Relaxed structures: CsCl

In CsCl, a fraction x of the Cs atoms was replaced by K. Every composition used one cell of 8 atoms with 4 of these sites, and the atoms and the lattice relaxed.

CsKCl2 (P4/mmm), relaxed in LDA (Quantum ESPRESSO):
{"group": "P4/mmm", "cell": {"a": 5.426, "c": 3.836}, "sites": [["Cl", "2e", 0, 0.5, 0.5], ["Cs", "1a", 0, 0, 0], ["K", "1c", 0.5, 0.5, 0]]}
